Relaxed structures: YSc4Pd5

In YSc4Pd5, one Pd atom in 20 (site 2 of 3) was replaced by Cu, Pt or Au. All runs used one cell of 40 atoms, in which the atoms and the lattice relaxed.

YSc4Pd5 (P4/mmm), relaxed in PBEsol:
{"group": "P4/mmm", "cell": {"a": 3.315, "c": 16.451}, "sites": [["Pd", "1d", 0.5, 0.5, 0.5], ["Pd", "2h", 0.5, 0.5, 0.1175], ["Pd", "2h", 0.5, 0.5, 0.3085], ["Sc", "2g", 0, 0, 0.2091], ["Sc", "2g", 0, 0, 0.4033], ["Y", "1a", 0, 0, 0]]}

Cu substituting for Pd (site 2 of 3) in YSc4Pd5 (P4/mmm), 1 in 20, relaxed in r2SCAN:
{"group": "I4mm", "cell": {"a": 6.691, "c": 33.084}, "sites": [["Cu", "2a", 0, 0, 0.3094], ["Pd", "2a", 0, 0, 0.0001], ["Pd", "2a", 0, 0, 0.0962], ["Pd", "2a", 0, 0, 0.1918], ["Pd", "2a", 0, 0, 0.4026], ["Pd", "2a", 0, 0, 0.4995], ["Pd", "2a", 0, 0, 0.5957], ["Pd", "2a", 0, 0, 0.6913], ["Pd", "2a", 0, 0, 0.8088], ["Pd", "2a", 0, 0, 0.9041], ["Pd", "4b", 0, 0.5, 0], ["Pd", "4b", 0, 0.5, 0.0956], ["Pd", "4b", 0, 0.5, 0.191], ["Pd", "4b", 0, 0.5, 0.309], ["Pd", "4b", 0, 0.5, 0.4046], ["Sc", "8c", 0.2491, 0.2491, 0.3541], ["Sc", "8c", 0.2498, 0.2498, 0.4515], ["Sc", "8c", 0.2498, 0.2498, 0.1456], ["Sc", "8c", 0.25, 0.25, 0.5483], ["Y", "8c", 0.2495, 0.2495, 0.2504]]}

Cu substituting for Pd (site 2 of 3) in YSc4Pd5 (P4/mmm), 1 in 20, relaxed in PBEsol:
{"group": "I4mm", "cell": {"a": 6.634, "c": 32.784}, "sites": [["Cu", "2a", 0, 0, 0.3093], ["Pd", "2a", 0, 0, 0.0001], ["Pd", "2a", 0, 0, 0.0962], ["Pd", "2a", 0, 0, 0.1919], ["Pd", "2a", 0, 0, 0.4028], ["Pd", "2a", 0, 0, 0.4996], ["Pd", "2a", 0, 0, 0.5958], ["Pd", "2a", 0, 0, 0.6915], ["Pd", "2a", 0, 0, 0.8086], ["Pd", "2a", 0, 0, 0.9041], ["Pd", "4b", 0, 0.5, 0], ["Pd", "4b", 0, 0.5, 0.0957], ["Pd", "4b", 0, 0.5, 0.1912], ["Pd", "4b", 0, 0.5, 0.3088], ["Pd", "4b", 0, 0.5, 0.4045], ["Sc", "8c", 0.2492, 0.2492, 0.3542], ["Sc", "8c", 0.2498, 0.2498, 0.4515], ["Sc", "8c", 0.2499, 0.2499, 0.1456], ["Sc", "8c", 0.25, 0.25, 0.5483], ["Y", "8c", 0.2496, 0.2496, 0.2503]]}

Pt substituting for Pd (site 2 of 3) in YSc4Pd5 (P4/mmm), 1 in 20, relaxed in r2SCAN:
{"group": "I4mm", "cell": {"a": 6.686, "c": 33.19}, "sites": [["Pd", "2a", 0, 0, 0.0001], ["Pd", "2a", 0, 0, 0.0955], ["Pd", "2a", 0, 0, 0.1901], ["Pd", "2a", 0, 0, 0.4047], ["Pd", "2a", 0, 0, 0.4999], ["Pd", "2a", 0, 0, 0.5955], ["Pd", "2a", 0, 0, 0.6912], ["Pd", "2a", 0, 0, 0.8089], ["Pd", "2a", 0, 0, 0.9043], ["Pd", "4b", 0, 0.5, 0.0958], ["Pd", "4b", 0, 0.5, 0.1915], ["Pd", "4b", 0, 0.5, 0.3092], ["Pd", "4b", 0, 0.5, 0.4041], ["Pd", "4b", 0, 0.5, 0.4999], ["Pt", "2a", 0, 0, 0.3083], ["Sc", "8c", 0.2489, 0.2489, 0.3544], ["Sc", "8c", 0.2498, 0.2498, 0.6455], ["Sc", "8c", 0.2498, 0.2498, 0.9516], ["Sc", "8c", 0.25, 0.25, 0.0483], ["Y", "8c", 0.2488, 0.2488, 0.2504]]}

Pt substituting for Pd (site 2 of 3) in YSc4Pd5 (P4/mmm), 1 in 20, relaxed in PBEsol:
{"group": "I4mm", "cell": {"a": 6.628, "c": 32.897}, "sites": [["Pd", "2a", 0, 0, 0.0001], ["Pd", "2a", 0, 0, 0.0956], ["Pd", "2a", 0, 0, 0.1905], ["Pd", "2a", 0, 0, 0.4046], ["Pd", "2a", 0, 0, 0.4999], ["Pd", "2a", 0, 0, 0.5956], ["Pd", "2a", 0, 0, 0.6913], ["Pd", "2a", 0, 0, 0.8088], ["Pd", "2a", 0, 0, 0.9043], ["Pd", "4b", 0, 0.5, 0.0958], ["Pd", "4b", 0, 0.5, 0.1915], ["Pd", "4b", 0, 0.5, 0.3089], ["Pd", "4b", 0, 0.5, 0.4041], ["Pd", "4b", 0, 0.5, 0.4999], ["Pt", "2a", 0, 0, 0.3082], ["Sc", "8c", 0.249, 0.249, 0.3544], ["Sc", "8c", 0.2498, 0.2498, 0.6455], ["Sc", "8c", 0.2498, 0.2498, 0.9516], ["Sc", "8c", 0.25, 0.25, 0.0483], ["Y", "8c", 0.2489, 0.2489, 0.2503]]}

Au substituting for Pd (site 2 of 3) in YSc4Pd5 (P4/mmm), 1 in 20, relaxed in r2SCAN:
{"group": "I4mm", "cell": {"a": 6.706, "c": 33.144}, "sites": [["Au", "2a", 0, 0, 0.3083], ["Pd", "2a", 0, 0, 0.0002], ["Pd", "2a", 0, 0, 0.0956], ["Pd", "2a", 0, 0, 0.1906], ["Pd", "2a", 0, 0, 0.4043], ["Pd", "2a", 0, 0, 0.5], ["Pd", "2a", 0, 0, 0.5955], ["Pd", "2a", 0, 0, 0.6905], ["Pd", "2a", 0, 0, 0.8086], ["Pd", "2a", 0, 0, 0.9049], ["Pd", "4b", 0, 0.5, 0.0001], ["Pd", "4b", 0, 0.5, 0.0956], ["Pd", "4b", 0, 0.5, 0.1908], ["Pd", "4b", 0, 0.5, 0.3095], ["Pd", "4b", 0, 0.5, 0.4047], ["Sc", "8c", 0.2479, 0.2479, 0.8549], ["Sc", "8c", 0.2497, 0.2497, 0.4519], ["Sc", "8c", 0.2498, 0.2498, 0.1452], ["Sc", "8c", 0.25, 0.25, 0.0484], ["Y", "8c", 0.249, 0.249, 0.7496]]}

Au substituting for Pd (site 2 of 3) in YSc4Pd5 (P4/mmm), 1 in 20, relaxed in PBEsol:
{"group": "I4mm", "cell": {"a": 6.648, "c": 32.85}, "sites": [["Au", "2a", 0, 0, 0.3084], ["Pd", "2a", 0, 0, 0.0002], ["Pd", "2a", 0, 0, 0.0956], ["Pd", "2a", 0, 0, 0.1908], ["Pd", "2a", 0, 0, 0.4043], ["Pd", "2a", 0, 0, 0.5001], ["Pd", "2a", 0, 0, 0.5956], ["Pd", "2a", 0, 0, 0.6906], ["Pd", "2a", 0, 0, 0.8085], ["Pd", "2a", 0, 0, 0.905], ["Pd", "4b", 0, 0.5, 0.0001], ["Pd", "4b", 0, 0.5, 0.0956], ["Pd", "4b", 0, 0.5, 0.1909], ["Pd", "4b", 0, 0.5, 0.3092], ["Pd", "4b", 0, 0.5, 0.4046], ["Sc", "8c", 0.2476, 0.2476, 0.855], ["Sc", "8c", 0.2497, 0.2497, 0.452], ["Sc", "8c", 0.2497, 0.2497, 0.1452], ["Sc", "8c", 0.25, 0.25, 0.0483], ["Y", "8c", 0.249, 0.249, 0.7495]]}
